Relaxed structures: Ru7Ga3

In Ru7Ga3, every Ga atom was replaced by Al, In, Sn or Pb. Each began in the structure of Ru7Ga3, and the atoms and the lattice relaxed within its symmetry.

Ru7Ga3 (C2/m), unstable to distortion according to a learned potential, relaxed in HSE12s:
{"group": "C2/m", "cell": {"a": 12.396, "b": 4.311, "c": 5.179, "beta": 103.8}, "sites": [["Ga", "2c", 0, 0, 0.5], ["Ga", "4i", 0.2013, 0, 0.2916], ["Ru", "2a", 0, 0, 0], ["Ru", "4i", 0.0899, 0.5, 0.9176], ["Ru", "4i", 0.1021, 0.5, 0.4153], ["Ru", "4i", 0.1983, 0, 0.8038]]}

Ru7Al3 (C2/m), relaxed in PBEsol:
{"group": "C2/m", "cell": {"a": 12.469, "b": 4.304, "c": 5.177, "beta": 104.3}, "sites": [["Al", "2c", 0, 0, 0.5], ["Al", "4i", 0.1991, 0, 0.2977], ["Ru", "2a", 0, 0, 0], ["Ru", "4i", 0.0906, 0.5, 0.9165], ["Ru", "4i", 0.1029, 0.5, 0.4182], ["Ru", "4i", 0.1998, 0, 0.8056]]}

Ru7Al3 (C2/m), relaxed in HSE06:
{"group": "C2/m", "cell": {"a": 12.439, "b": 4.297, "c": 5.166, "beta": 104.18}, "sites": [["Al", "2c", 0, 0, 0.5], ["Al", "4i", 0.2002, 0, 0.2984], ["Ru", "2a", 0, 0, 0], ["Ru", "4i", 0.0905, 0.5, 0.9173], ["Ru", "4i", 0.1024, 0.5, 0.4155], ["Ru", "4i", 0.1992, 0, 0.8057]]}

Ru7Al3 (C2/m), relaxed in HSE12s:
{"group": "C2/m", "cell": {"a": 12.39, "b": 4.285, "c": 5.148, "beta": 104.1}, "sites": [["Al", "2c", 0, 0, 0.5], ["Al", "4i", 0.2005, 0, 0.2986], ["Ru", "2a", 0, 0, 0], ["Ru", "4i", 0.0906, 0.5, 0.917], ["Ru", "4i", 0.1022, 0.5, 0.4152], ["Ru", "4i", 0.199, 0, 0.8055]]}

Ru7In3 (C2/m), unstable to distortion according to a learned potential, relaxed in PBEsol:
{"group": "C2/m", "cell": {"a": 12.809, "b": 4.489, "c": 5.437, "beta": 103.31}, "sites": [["In", "2c", 0, 0, 0.5], ["In", "4i", 0.2037, 0, 0.3003], ["Ru", "2a", 0, 0, 0], ["Ru", "4i", 0.0883, 0.5, 0.9209], ["Ru", "4i", 0.0961, 0.5, 0.4031], ["Ru", "4i", 0.1978, 0, 0.8145]]}

Ru7In3 (C2/m), unstable to distortion according to a learned potential, relaxed in HSE06:
{"group": "C2/m", "cell": {"a": 12.857, "b": 4.479, "c": 5.441, "beta": 103.43}, "sites": [["In", "2c", 0, 0, 0.5], ["In", "4i", 0.2048, 0, 0.2988], ["Ru", "2a", 0, 0, 0], ["Ru", "4i", 0.0872, 0.5, 0.9217], ["Ru", "4i", 0.0958, 0.5, 0.3999], ["Ru", "4i", 0.1966, 0, 0.8122]]}

Ru7In3 (C2/m), unstable to distortion according to a learned potential, relaxed in HSE12s:
{"group": "C2/m", "cell": {"a": 12.809, "b": 4.469, "c": 5.427, "beta": 103.3}, "sites": [["In", "2c", 0, 0, 0.5], ["In", "4i", 0.2052, 0, 0.2987], ["Ru", "2a", 0, 0, 0], ["Ru", "4i", 0.0872, 0.5, 0.9217], ["Ru", "4i", 0.0956, 0.5, 0.3994], ["Ru", "4i", 0.1962, 0, 0.8119]]}

Ru7Sn3 (C2/m), unstable to distortion according to a learned potential, relaxed in PBEsol:
{"group": "C2/m", "cell": {"a": 12.902, "b": 4.492, "c": 5.421, "beta": 103.74}, "sites": [["Ru", "2a", 0, 0, 0], ["Ru", "4i", 0.0851, 0.5, 0.9207], ["Ru", "4i", 0.1019, 0.5, 0.4176], ["Ru", "4i", 0.1985, 0, 0.7976], ["Sn", "2c", 0, 0, 0.5], ["Sn", "4i", 0.2014, 0, 0.2802]]}

Ru7Sn3 (C2/m), unstable to distortion according to a learned potential, relaxed in HSE06:
{"group": "C2/m", "cell": {"a": 12.9, "b": 4.495, "c": 5.404, "beta": 104.02}, "sites": [["Ru", "2a", 0, 0, 0], ["Ru", "4i", 0.0853, 0.5, 0.9199], ["Ru", "4i", 0.1025, 0.5, 0.418], ["Ru", "4i", 0.1987, 0, 0.7993], ["Sn", "2c", 0, 0, 0.5], ["Sn", "4i", 0.2008, 0, 0.2804]]}

Ru7Sn3 (C2/m), unstable to distortion according to a learned potential, relaxed in HSE12s:
{"group": "C2/m", "cell": {"a": 12.848, "b": 4.487, "c": 5.384, "beta": 103.99}, "sites": [["Ru", "2a", 0, 0, 0], ["Ru", "4i", 0.0854, 0.5, 0.9202], ["Ru", "4i", 0.1024, 0.5, 0.4173], ["Ru", "4i", 0.1987, 0, 0.7995], ["Sn", "2c", 0, 0, 0.5], ["Sn", "4i", 0.201, 0, 0.2809]]}

Ru7Pb3 (C2/m), unstable to distortion according to a learned potential, relaxed in PBEsol:
{"group": "C2/m", "cell": {"a": 13.015, "b": 4.578, "c": 5.547, "beta": 103.11}, "sites": [["Pb", "2c", 0, 0, 0.5], ["Pb", "4i", 0.2041, 0, 0.2802], ["Ru", "2a", 0, 0, 0], ["Ru", "4i", 0.0838, 0.5, 0.9214], ["Ru", "4i", 0.0993, 0.5, 0.407], ["Ru", "4i", 0.1966, 0, 0.8009]]}

Ru7Pb3 (C2/m), unstable to distortion according to a learned potential, relaxed in HSE06:
{"group": "C2/m", "cell": {"a": 13.066, "b": 4.578, "c": 5.519, "beta": 103.85}, "sites": [["Pb", "2c", 0, 0, 0.5], ["Pb", "4i", 0.2027, 0, 0.2781], ["Ru", "2a", 0, 0, 0], ["Ru", "4i", 0.0837, 0.5, 0.9213], ["Ru", "4i", 0.1006, 0.5, 0.4106], ["Ru", "4i", 0.1974, 0, 0.7999]]}

Ru7Pb3 (C2/m), unstable to distortion according to a learned potential, relaxed in HSE12s:
{"group": "C2/m", "cell": {"a": 13.018, "b": 4.573, "c": 5.492, "beta": 103.88}, "sites": [["Pb", "2c", 0, 0, 0.5], ["Pb", "4i", 0.2027, 0, 0.2776], ["Ru", "2a", 0, 0, 0], ["Ru", "4i", 0.0836, 0.5, 0.9219], ["Ru", "4i", 0.1007, 0.5, 0.4109], ["Ru", "4i", 0.1974, 0, 0.7986]]}

Ru7Al3 (C2/m), held on the lattice of Ru7Ga3, relaxed in r2SCAN:
{"group": "C2/m", "cell": {"a": 12.507, "b": 4.343, "c": 5.21, "beta": 104.07}, "sites": [["Al", "2c", 0, 0, 0.5], ["Al", "4i", 0.1995, 0, 0.2985], ["Ru", "2a", 0, 0, 0], ["Ru", "4i", 0.0907, 0.5, 0.9164], ["Ru", "4i", 0.1026, 0.5, 0.4168], ["Ru", "4i", 0.1996, 0, 0.8055]]}

Ru7Al3 (C2/m), held on the lattice of Ru7Ga3, relaxed in PBEsol:
{"group": "C2/m", "cell": {"a": 12.447, "b": 4.329, "c": 5.192, "beta": 103.99}, "sites": [["Al", "2c", 0, 0, 0.5], ["Al", "4i", 0.1993, 0, 0.2977], ["Ru", "2a", 0, 0, 0], ["Ru", "4i", 0.0907, 0.5, 0.9165], ["Ru", "4i", 0.1027, 0.5, 0.4175], ["Ru", "4i", 0.1996, 0, 0.8057]]}

Ru7Al3 (C2/m), held on the lattice of Ru7Ga3, relaxed in HSE06:
{"group": "C2/m", "cell": {"a": 12.443, "b": 4.324, "c": 5.194, "beta": 103.91}, "sites": [["Al", "2c", 0, 0, 0.5], ["Al", "4i", 0.2005, 0, 0.2982], ["Ru", "2a", 0, 0, 0], ["Ru", "4i", 0.0904, 0.5, 0.9173], ["Ru", "4i", 0.1022, 0.5, 0.4146], ["Ru", "4i", 0.199, 0, 0.8059]]}

Ru7Al3 (C2/m), held on the lattice of Ru7Ga3, relaxed in HSE12s:
{"group": "C2/m", "cell": {"a": 12.394, "b": 4.313, "c": 5.182, "beta": 103.82}, "sites": [["Al", "2c", 0, 0, 0.5], ["Al", "4i", 0.2008, 0, 0.2984], ["Ru", "2a", 0, 0, 0], ["Ru", "4i", 0.0905, 0.5, 0.917], ["Ru", "4i", 0.102, 0.5, 0.4142], ["Ru", "4i", 0.1988, 0, 0.8057]]}
